Monoclinic CuGeO3 from first principles

The starting structure is a calculated one from the Alexandria database (agm005799717).

We optimised the atoms and lattice with plane-wave HSE06+D3 in VASP, keeping the symmetry. For comparison we relaxed it with r2SCAN+D3(BJ) (our DFT code) and the machine-learned potential MACE-MPA-0+D3(BJ).

Computing times, on virtual CPUs of a shared AMD EPYC server
Method | k-points | One run
HSE06+D3 (VASP) | 4×4×2 | not given
r2SCAN+D3(BJ) (our DFT code) | 8×8×4 | 96 s on 1 CPU
r2SCAN (our DFT code) | 8×8×4 | 67 s on 1 CPU
MACE-MPA-0+D3(BJ) | n/a | under 1 s on 1 CPU
PBEsol+DMFT (w2dynamics) | 12×12×6 | not given
One run is the wall time to compute the 10-atom cell from scratch, at fixed geometry with those k-points, plus any analysis of its bands, orbitals and charges, which differs between methods. Semilocal runs correct the energies, forces and stresses of HSE06+D3 (VASP) for a coarse k-mesh, and a single run's time leaves them out. DMFT's k-points and times are for primitive cells, which can have fewer atoms, and one run covers its bands and all the iterations of its loop.

HSE06+D3 (VASP): In tests on layered crystals, this functional mostly had a layer's own lattice within 1%, but put the layers 2 to 3% too far apart. The HSE06+D3 k-mesh is coarse, which can put its gap about 0.1 eV off. Bulk CuGeO3 was computed with parallel spins. At its relaxed geometry under rVV10, the lower of two antiparallel starts ends about 25 meV per magnetic atom lower, so the moment, gap and stability given are not the ground state's.

The crystal is monoclinic (C2/m). Its primitive cell in extended XYZ format, in Å:
10
Lattice="0 -2.9552 0 -5.7251 1.4776 0.0191 1.3151 0 -6.8735" pbc="T T T"
O -3.983 -1.478 -0.343
O -0.427 0 -6.512
O -1.254 -1.478 -4.198
O -3.156 0 -2.657
O -0.151 -1.478 -1.847
O -4.259 0 -5.007
Cu -3.554 -1.478 -3.957
Cu -0.856 0 -2.898
Ge -0.188 -1.478 -5.608
Ge -4.222 0 -1.246

Band gap (eV): HSE06+D3 gives 3.48, r2SCAN+D3(BJ) gives 1.15
Formation energy (eV/atom): r2SCAN+D3(BJ) gives −1.332, MACE-MPA-0+D3(BJ) gives −1.302
Spin moment per atom (μB): HSE06+D3 gives 0.20, r2SCAN+D3(BJ) gives 0.20
Volume per atom (Å³): HSE06+D3 gives 11.62, r2SCAN+D3(BJ) gives 11.26, MACE-MPA-0+D3(BJ) gives 11.85

In HSE06+D3 the valence edge is mainly O p and Cu d. Dynamical mean-field theory (PBEsol+DMFT in w2dynamics; U = 9.4 eV and J = 0.98 eV on Cu d; a static U of 8 eV on O p) describes the paramagnet at 600 K. Such results depend on U and J, and a gap is typically 0.6 eV off. The paramagnet is an insulator, whose states are 66% Cu d just below the gap and 83% just above. It has a gap of about 3.5 eV and unscreened d moments of up to 0.9 μB.

A sample of this composition has been made, with a cell that fits Pmma (quoted by Simonet et al., 2006).

At 0 K, rVV10 in our DFT code finds no imaginary vibration at the zone centre.